Relaxed structures: InGa5Te3Se3

One point defect at a time was put into a sheet of InGa5Te3Se3: Te-on-Ga antisite (site 5 of 5); Se vacancy (site 1 of 3); Se-on-Te antisite (site 1 of 3). The perfect cell has 36 atoms. Its lattice was held, and the atoms relaxed.

A sheet of InGa5Te3Se3, relaxed in r2SCAN:
36
Lattice="1.9854 -11.771 0 10.5816 7.8378 0 0 0 18.5601" pbc="T T F"
Te 6.365 -4.979 6.519
Te 5.703 -1.056 6.519
Te 5.042 2.868 6.519
Se 3.234 -7.525 7.369
Se 2.572 -3.601 7.369
Se 1.91 0.322 7.369
Se 9.376 -2.454 7.539
Se 8.714 1.47 7.539
Se 8.052 5.393 7.539
Ga 5.617 -7.123 7.866
Ga 4.955 -3.2 7.866
Ga 4.293 0.724 7.866
Ga 8.369 -4.641 8.246
Ga 7.707 -0.718 8.246
Ga 7.046 3.206 8.246
Ga 2.994 -9.583 8.8
Ga 2.332 -5.66 8.8
Ga 1.67 -1.736 8.8
In 11.109 -2.161 9.557
In 10.447 1.762 9.557
In 9.786 5.686 9.557
Ga 5.475 -7.147 10.274
Ga 4.814 -3.223 10.274
Ga 4.152 0.7 10.274
Ga 8.234 -4.664 10.677
Ga 7.572 -0.74 10.677
Ga 6.91 3.183 10.677
Se 4.398 -9.346 10.84
Se 3.736 -5.423 10.84
Se 3.074 -1.499 10.84
Te 10.742 -4.241 11.435
Te 10.08 -0.317 11.435
Te 9.418 3.606 11.435
Te 7.431 -6.817 12.011
Te 6.769 -2.894 12.011
Te 6.107 1.03 12.011

A sheet of InGa5Te3Se3, relaxed in PBEsol:
36
Lattice="1.9696 -11.6771 0 10.4977 7.7753 0 0 0 18.5601" pbc="T T F"
Te 6.317 -4.939 6.499
Te 5.661 -1.047 6.499
Te 5.004 2.846 6.499
Se 3.211 -7.465 7.364
Se 2.554 -3.572 7.364
Se 1.897 0.32 7.364
Se 9.298 -2.435 7.535
Se 8.641 1.458 7.535
Se 7.985 5.35 7.535
Ga 5.586 -7.064 7.869
Ga 4.929 -3.172 7.869
Ga 4.273 0.721 7.869
Ga 8.284 -4.607 8.251
Ga 7.628 -0.715 8.251
Ga 6.971 3.177 8.251
Ga 2.976 -9.506 8.804
Ga 2.32 -5.613 8.804
Ga 1.663 -1.721 8.804
In 11.014 -2.145 9.55
In 10.357 1.747 9.55
In 9.701 5.639 9.55
Ga 5.449 -7.087 10.273
Ga 4.793 -3.195 10.273
Ga 4.136 0.698 10.273
Ga 8.157 -4.629 10.677
Ga 7.5 -0.736 10.677
Ga 6.844 3.156 10.677
Se 4.364 -9.272 10.847
Se 3.707 -5.379 10.847
Se 3.05 -1.487 10.847
Te 10.654 -4.208 11.431
Te 9.997 -0.315 11.431
Te 9.341 3.577 11.431
Te 7.373 -6.763 12.034
Te 6.716 -2.87 12.034
Te 6.06 1.022 12.034

A sheet of InGa5Te3Se3, relaxed in r2SCAN+D3(BJ)-ATM:
36
Lattice="1.977 -11.7211 0 10.5267 7.8028 0 0 0 18.5601" pbc="T T F"
Te 6.337 -4.958 6.516
Te 5.678 -1.051 6.516
Te 5.019 2.856 6.516
Se 3.215 -7.494 7.362
Se 2.556 -3.587 7.362
Se 1.897 0.32 7.362
Se 9.334 -2.444 7.539
Se 8.675 1.463 7.539
Se 8.016 5.37 7.539
Ga 5.593 -7.093 7.869
Ga 4.934 -3.186 7.869
Ga 4.275 0.721 7.869
Ga 8.327 -4.623 8.249
Ga 7.668 -0.716 8.249
Ga 7.009 3.191 8.249
Ga 2.978 -9.543 8.794
Ga 2.319 -5.636 8.794
Ga 1.66 -1.729 8.794
In 11.054 -2.154 9.56
In 10.395 1.753 9.56
In 9.736 5.66 9.56
Ga 5.448 -7.117 10.273
Ga 4.789 -3.21 10.273
Ga 4.13 0.697 10.273
Ga 8.192 -4.646 10.676
Ga 7.533 -0.739 10.676
Ga 6.874 3.168 10.676
Se 4.368 -9.309 10.839
Se 3.709 -5.402 10.839
Se 3.05 -1.495 10.839
Te 10.694 -4.224 11.441
Te 10.035 -0.316 11.441
Te 9.376 3.591 11.441
Te 7.391 -6.79 12.014
Te 6.732 -2.883 12.014
Te 6.073 1.024 12.014

A neutral Te-on-Ga antisite (site 5 of 5) in a sheet of InGa5Te3Se3, 36-atom cell, relaxed in r2SCAN:
36
Lattice="1.9854 -11.771 0 10.5816 7.8378 0 0 0 18.5601" pbc="T T F"
Te 4.337 2.749 5.879
Te 6.381 -4.98 6.539
Te 5.718 -1.05 6.539
Se 3.074 -7.506 7.384
Se 1.765 0.252 7.384
Se 2.534 -3.608 7.45
Ga 5.55 -7.282 7.615
Se 9.407 -2.449 7.591
Ga 4.178 0.852 7.615
Se 8.958 1.099 7.701
Se 8.161 5.823 7.701
Ga 4.939 -3.202 7.858
Te 7.335 3.255 8.006
Ga 8.272 -4.503 8.345
Ga 7.661 -0.88 8.345
Ga 2.937 -9.593 8.795
Ga 2.364 -5.668 8.881
Ga 1.698 -1.717 8.881
In 11.094 -2.164 9.678
In 10.568 1.684 9.789
In 9.874 5.799 9.789
Ga 5.515 -7.236 10.048
Ga 4.16 0.798 10.048
Ga 4.869 -3.214 10.272
Ga 7.145 3.223 10.676
Se 4.389 -9.348 10.79
Se 3.878 -5.469 10.812
Ga 8.192 -4.585 10.764
Se 3.193 -1.409 10.812
Ga 7.558 -0.829 10.764
Te 10.678 -4.201 11.616
Te 10.033 -0.376 11.616
Te 9.547 3.628 11.579
Te 7.451 -6.884 11.836
Te 6.104 1.1 11.836
Te 6.689 -2.907 12.164

A neutral Te-on-Ga antisite (site 5 of 5) in a sheet of InGa5Te3Se3, 36-atom cell, relaxed in PBEsol:
36
Lattice="1.9696 -11.6771 0 10.4977 7.7753 0 0 0 18.5601" pbc="T T F"
Te 4.322 2.731 5.845
Te 6.339 -4.933 6.518
Te 5.683 -1.045 6.518
Se 3.08 -7.45 7.362
Se 2.512 -3.579 7.44
Se 1.779 0.263 7.362
Ga 5.547 -7.226 7.608
Se 9.336 -2.428 7.593
Ga 4.182 0.861 7.608
Se 8.821 1.115 7.717
Se 8.042 5.732 7.717
Ga 4.907 -3.176 7.855
Te 7.141 3.206 8.062
Ga 8.17 -4.458 8.365
Ga 7.569 -0.894 8.365
Ga 2.937 -9.512 8.785
Ga 2.358 -5.634 8.87
Ga 1.692 -1.689 8.87
In 11.013 -2.146 9.666
In 10.473 1.662 9.762
In 9.783 5.758 9.762
Ga 5.509 -7.179 10.041
Ga 4.162 0.804 10.041
Ga 4.851 -3.185 10.266
Ga 7.099 3.199 10.719
Se 4.367 -9.271 10.786
Se 3.858 -5.433 10.804
Ga 8.11 -4.545 10.78
Se 3.175 -1.386 10.804
Ga 7.483 -0.831 10.78
Te 10.59 -4.165 11.605
Te 9.952 -0.377 11.605
Te 9.515 3.606 11.563
Te 7.386 -6.828 11.877
Te 6.05 1.088 11.877
Te 6.62 -2.887 12.198

A neutral Se vacancy (site 1 of 3) in a sheet of InGa5Te3Se3, 36-atom cell, relaxed in r2SCAN:
35
Lattice="1.9854 -11.771 0 10.5816 7.8378 0 0 0 18.5601" pbc="T T F"
Te 6.432 -4.895 6.423
Te 5.022 2.902 6.487
Te 5.696 -1.04 6.554
Se 3.11 -7.429 7.276
Se 2.54 -3.508 7.356
Se 9.467 -2.419 7.632
Se 8.679 1.454 7.553
Se 8.063 5.377 7.557
Ga 5.533 -7.016 7.738
Se 1.868 0.515 7.65
Ga 4.945 -3.22 7.83
Ga 4.252 0.797 7.818
Ga 8.396 -4.617 8.226
Ga 7.016 3.197 8.243
Ga 7.728 -0.735 8.271
Ga 2.249 -5.603 8.72
Ga 1.671 -1.674 8.856
Ga 3.265 -9.143 9.208
In 10.398 1.79 9.582
In 9.777 5.704 9.597
In 11.275 -2.071 9.681
Ga 5.145 -7.399 10.094
Ga 4.839 -3.389 10.241
Ga 4.542 0.322 10.179
Ga 8.164 -4.753 10.645
Ga 7.583 -0.817 10.716
Ga 6.839 3.163 10.67
Se 3.631 -5.482 10.791
Se 3.167 -1.568 10.855
Te 10.668 -4.247 11.45
Te 10.029 -0.269 11.512
Te 9.334 3.626 11.458
Te 7.18 -6.931 11.868
Te 6.742 -2.975 12.018
Te 6.125 1.005 12.096

A neutral Se vacancy (site 1 of 3) in a sheet of InGa5Te3Se3, 36-atom cell, relaxed in PBEsol:
35
Lattice="1.9696 -11.6771 0 10.4977 7.7753 0 0 0 18.5601" pbc="T T F"
Te 6.395 -4.852 6.399
Te 5.647 -1.039 6.521
Te 4.992 2.892 6.462
Se 3.088 -7.381 7.275
Se 2.521 -3.484 7.355
Se 9.38 -2.39 7.641
Se 8.596 1.441 7.551
Se 8.001 5.338 7.558
Ga 5.501 -6.952 7.741
Se 1.851 0.524 7.661
Ga 4.92 -3.201 7.831
Ga 4.237 0.797 7.8
Ga 8.313 -4.58 8.234
Ga 7.626 -0.729 8.277
Ga 6.94 3.175 8.252
Ga 2.237 -5.566 8.729
Ga 1.675 -1.663 8.871
Ga 3.253 -9.073 9.212
In 10.302 1.774 9.572
In 9.699 5.661 9.592
In 11.178 -2.049 9.675
Ga 5.121 -7.353 10.097
Ga 4.823 -3.373 10.238
Ga 4.57 0.318 10.153
Ga 8.087 -4.718 10.647
Ga 7.481 -0.81 10.721
Ga 6.777 3.139 10.675
Se 3.603 -5.452 10.799
Se 3.17 -1.556 10.853
Te 10.579 -4.211 11.445
Te 9.922 -0.265 11.499
Te 9.261 3.6 11.454
Te 7.111 -6.875 11.889
Te 6.684 -2.955 12.045
Te 6.073 1.013 12.129

A neutral Se-on-Te antisite (site 1 of 3) in a sheet of InGa5Te3Se3, 36-atom cell, relaxed in r2SCAN:
36
Lattice="1.9854 -11.771 0 10.5816 7.8378 0 0 0 18.5601" pbc="T T F"
Te 6.372 -4.978 6.533
Te 5.697 -1.065 6.494
Te 5.033 2.875 6.494
Se 3.232 -7.532 7.395
Se 2.568 -3.596 7.395
Se 1.895 0.32 7.393
Se 8.719 1.471 7.519
Se 9.38 -2.456 7.561
Se 8.055 5.397 7.561
Ga 4.29 0.724 7.834
Ga 5.619 -7.126 7.871
Ga 4.956 -3.196 7.871
Ga 7.702 -0.714 8.222
Ga 7.041 3.201 8.222
Ga 8.368 -4.642 8.273
Ga 3.001 -9.586 8.842
Ga 2.336 -5.659 8.819
Ga 1.676 -1.731 8.842
In 11.102 -2.151 9.594
In 10.443 1.761 9.553
In 9.782 5.674 9.594
Ga 4.219 0.712 10.241
Ga 5.485 -7.148 10.28
Ga 4.823 -3.219 10.28
Ga 7.521 -0.692 10.648
Ga 6.878 3.121 10.648
Ga 8.236 -4.664 10.709
Se 4.449 -9.361 10.856
Se 3.747 -5.421 10.851
Se 3.118 -1.468 10.856
Te 10.026 -0.3 11.442
Te 9.373 3.572 11.442
Te 10.744 -4.241 11.465
Se 6.118 1.032 11.76
Te 7.439 -6.856 12.019
Te 6.764 -2.854 12.019

A neutral Se-on-Te antisite (site 1 of 3) in a sheet of InGa5Te3Se3, 36-atom cell, relaxed in PBEsol:
36
Lattice="1.9696 -11.6771 0 10.4977 7.7753 0 0 0 18.5601" pbc="T T F"
Te 6.325 -4.938 6.512
Te 5.655 -1.056 6.475
Te 4.996 2.853 6.475
Se 3.21 -7.472 7.389
Se 2.551 -3.566 7.389
Se 1.881 0.317 7.387
Se 8.646 1.458 7.516
Se 9.301 -2.437 7.558
Se 7.987 5.353 7.558
Ga 4.269 0.72 7.837
Ga 5.589 -7.067 7.873
Ga 4.931 -3.168 7.873
Ga 7.621 -0.711 8.23
Ga 6.966 3.172 8.23
Ga 8.283 -4.608 8.278
Ga 2.983 -9.508 8.845
Ga 2.324 -5.613 8.821
Ga 1.669 -1.717 8.845
In 10.353 1.746 9.544
In 11.006 -2.134 9.586
In 9.697 5.626 9.586
Ga 4.201 0.709 10.241
Ga 5.459 -7.087 10.278
Ga 4.802 -3.192 10.278
Ga 8.16 -4.628 10.708
Ga 7.449 -0.688 10.652
Ga 6.811 3.093 10.652
Se 4.414 -9.286 10.861
Se 3.717 -5.378 10.857
Se 3.093 -1.457 10.861
Te 9.944 -0.297 11.437
Te 9.297 3.542 11.437
Te 10.658 -4.207 11.458
Se 6.067 1.023 11.793
Te 7.381 -6.799 12.039
Te 6.713 -2.833 12.039

A neutral Se-on-Te antisite (site 1 of 3) in a sheet of InGa5Te3Se3, 36-atom cell, relaxed in r2SCAN+D3(BJ)-ATM:
36
Lattice="1.977 -11.7211 0 10.5267 7.8028 0 0 0 18.5601" pbc="T T F"
Te 6.344 -4.957 6.531
Te 5.672 -1.061 6.492
Te 5.01 2.863 6.492
Se 3.214 -7.501 7.389
Se 2.553 -3.581 7.389
Se 1.881 0.317 7.387
Se 8.681 1.464 7.52
Se 9.339 -2.446 7.562
Se 8.019 5.374 7.562
Ga 4.271 0.72 7.836
Ga 5.596 -7.096 7.874
Ga 4.935 -3.182 7.874
Ga 7.662 -0.712 8.225
Ga 7.005 3.186 8.225
Ga 8.326 -4.623 8.276
Ga 2.985 -9.546 8.836
Ga 2.323 -5.636 8.813
Ga 1.666 -1.725 8.836
In 11.047 -2.143 9.597
In 10.39 1.753 9.556
In 9.733 5.648 9.597
Ga 4.196 0.708 10.239
Ga 5.458 -7.118 10.278
Ga 4.798 -3.206 10.278
Ga 7.482 -0.691 10.648
Ga 6.841 3.107 10.648
Ga 8.194 -4.645 10.709
Se 3.72 -5.4 10.85
Se 4.419 -9.323 10.854
Se 3.094 -1.464 10.854
Te 9.981 -0.299 11.448
Te 9.33 3.557 11.448
Te 10.697 -4.223 11.47
Se 6.084 1.026 11.764
Te 7.399 -6.828 12.022
Te 6.727 -2.844 12.022
